Relaxed structures: LiAgCl2

In LiAgCl2, one Li atom in 8 was replaced by Na, Mg or Cd. All runs used one cell of 32 atoms, in which the atoms and the lattice relaxed.

LiAgCl2 (C2/m), relaxed in PBE:
{"group": "C2/m", "cell": {"a": 12.675, "b": 3.795, "c": 6.748, "beta": 100.64}, "sites": [["Ag", "4i", 0.1321, 0, 0.3754], ["Cl", "2a", 0, 0, 0], ["Cl", "2d", 0, 0.5, 0.5], ["Cl", "4i", 0.241, 0, 0.7745], ["Li", "4i", 0.1215, 0.5, 0.8773]]}

Na substituting for Li in LiAgCl2 (C2/m), 1 in 8, relaxed in PBE:
32
Lattice="-6.3883 -5.7504 0.0283 -5.1955 1.9145 -6.6143 1.1875 -7.6635 -6.6421" pbc="T T T"
Li -5.722 -7.648 -12.488
Cl -7.305 -9.554 -11.662
Ag -2.734 -5.751 -10.762
Ag -9.173 -7.658 -10.736
Cl -4.587 -3.847 -10.017
Cl -4.551 -7.662 -9.875
Ag -6.418 -9.555 -9.067
Ag -6.391 -5.81 -9.111
Cl -8.134 -3.926 -8.159
Cl -8.275 -7.687 -8.087
Cl -1.825 -5.715 -8.093
Li -3.495 -7.602 -7.452
Li -9.889 -5.794 -7.415
Li -3.489 -3.836 -7.413
Cl -5.28 -9.458 -6.579
Cl -5.168 -5.728 -6.63
Cl -5.202 -1.959 -6.631
Cl -5.23 1.778 -6.572
Li -6.936 -7.67 -5.8
Li -6.869 -3.856 -5.81
Li -0.609 -5.742 -5.722
Cl -2.175 -7.682 -5.118
Cl -8.555 -5.751 -5.119
Cl -2.195 -3.83 -5.067
Ag -3.98 -1.896 -4.152
Ag -3.991 -5.777 -4.136
Cl -5.844 -3.842 -3.414
Cl -5.793 -7.658 -3.268
Ag -7.603 -5.704 -2.462
Ag -1.205 -3.844 -2.474
Cl -2.965 -1.829 -1.539
Na -4.748 -3.836 -0.818

Cd substituting for Li in LiAgCl2 (C2/m), 1 in 8, relaxed in PBE:
32
Lattice="-6.5149 -5.9045 0.0345 -5.2356 1.9034 -6.7002 1.062 -7.6925 -6.6466" pbc="T T T"
Cl -4.276 -5.905 -13.265
Li -5.783 -7.79 -12.298
Cl -7.497 -9.705 -11.618
Ag -9.498 -7.859 -10.914
Ag -2.863 -5.817 -10.808
Cl -4.746 -3.878 -10.25
Cl -4.768 -7.684 -9.986
Ag -6.534 -9.739 -9.051
Ag -6.547 -5.9 -9.123
Cl -8.175 -3.954 -8.307
Cl -8.541 -7.872 -8.207
Cl -1.897 -5.77 -8.155
Li -10.2 -6.078 -7.469
Li -3.65 -7.598 -7.438
Li -3.464 -3.906 -7.338
Cl -5.449 -9.207 -6.654
Cl -5.179 -5.586 -6.742
Cl -5.299 -1.894 -6.612
Li -7.44 -7.927 -5.987
Li -6.992 -4.042 -5.89
Li -0.788 -6.039 -5.676
Cl -8.692 -5.883 -5.261
Cl -2.381 -7.808 -5.125
Cl -2.253 -3.878 -5.127
Ag -4.189 -5.98 -4.19
Ag -4.066 -2.006 -4.185
Cl -5.953 -4.018 -3.496
Cl -5.925 -7.813 -3.111
Ag -7.751 -5.883 -2.513
Ag -1.202 -3.891 -2.459
Cl -3.047 -1.848 -1.688
Cd -4.801 -3.882 -0.744
